Relaxed structures: AlB2N3

In AlB2N3, every Al atom was replaced by Sc, In or Sb. Each began in the structure of AlB2N3, and the atoms and the lattice relaxed within its symmetry.

AlB2N3 (Fmm2), unstable to distortion according to a learned potential, relaxed in rev-vdW-DF2 (VASP):
{"group": "Fmm2", "cell": {"a": 6.307, "b": 8.166, "c": 4.69}, "sites": [["Al", "4a", 0, 0, 0.6647], ["B", "8c", 0, 0.1678, 0.1671], ["N", "4a", 0, 0, 0.0493], ["N", "8c", 0, 0.1909, 0.4758]]}

AlB2N3 (Fmm2), unstable to distortion according to a learned potential, relaxed in vdW-DF-cx (SIESTA):
{"group": "Fmm2", "cell": {"a": 6.045, "b": 8.221, "c": 4.709}, "sites": [["Al", "4a", 0, 0, 0.664], ["B", "8c", 0, 0.1681, 0.1672], ["N", "4a", 0, 0, 0.0491], ["N", "8c", 0, 0.1906, 0.4762]]}

ScB2N3 (Fmm2), unstable to distortion according to a learned potential, relaxed in rev-vdW-DF2 (VASP):
{"group": "Fmm2", "cell": {"a": 5.724, "b": 8.507, "c": 4.857}, "sites": [["B", "8c", 0, 0.1701, 0.1681], ["N", "4a", 0, 0, 0.0911], ["N", "8c", 0, 0.2098, 0.4566], ["Sc", "4a", 0, 0, 0.6594]]}

ScB2N3 (Fmm2), unstable to distortion according to a learned potential, relaxed in vdW-DF-cx (SIESTA):
{"group": "Fmm2", "cell": {"a": 5.588, "b": 8.549, "c": 4.872}, "sites": [["B", "8c", 0, 0.1701, 0.168], ["N", "4a", 0, 0, 0.0884], ["N", "8c", 0, 0.2079, 0.4581], ["Sc", "4a", 0, 0, 0.6593]]}

InB2N3 (Fmm2), unstable to distortion according to a learned potential, relaxed in vdW-DF-cx (SIESTA):
{"group": "Fmm2", "cell": {"a": 6.155, "b": 8.559, "c": 4.92}, "sites": [["B", "8c", 0, 0.1687, 0.1674], ["In", "4a", 0, 0, 0.6644], ["N", "4a", 0, 0, 0.0821], ["N", "8c", 0, 0.2071, 0.4593]]}

SbB2N3 (Fmm2), unstable to distortion according to a learned potential, relaxed in vdW-DF-cx (SIESTA):
{"group": "Fmm2", "cell": {"a": 6.015, "b": 8.835, "c": 5.068}, "sites": [["B", "8c", 0, 0.1716, 0.165], ["N", "4a", 0, 0, 0.1773], ["N", "8c", 0, 0.229, 0.4405], ["Sb", "4a", 0, 0, 0.6116]]}

SbB2N3 (Fmm2), held on the lattice of AlB2N3, relaxed in rev-vdW-DF2 (VASP):
{"group": "Fmm2", "cell": {"a": 6.307, "b": 8.166, "c": 4.69}, "sites": [["B", "8c", 0, 0.1678, 0.1667], ["N", "4a", 0, 0, 0.1135], ["N", "8c", 0, 0.222, 0.4448], ["Sb", "4a", 0, 0, 0.6635]]}

SbB2N3 (Fmm2), held on the lattice of AlB2N3, relaxed in vdW-DF-cx (SIESTA):
{"group": "Fmm2", "cell": {"a": 6.047, "b": 8.221, "c": 4.709}, "sites": [["B", "8c", 0, 0.1682, 0.1665], ["N", "4a", 0, 0, 0.1157], ["N", "8c", 0, 0.2224, 0.4443], ["Sb", "4a", 0, 0, 0.6626]]}
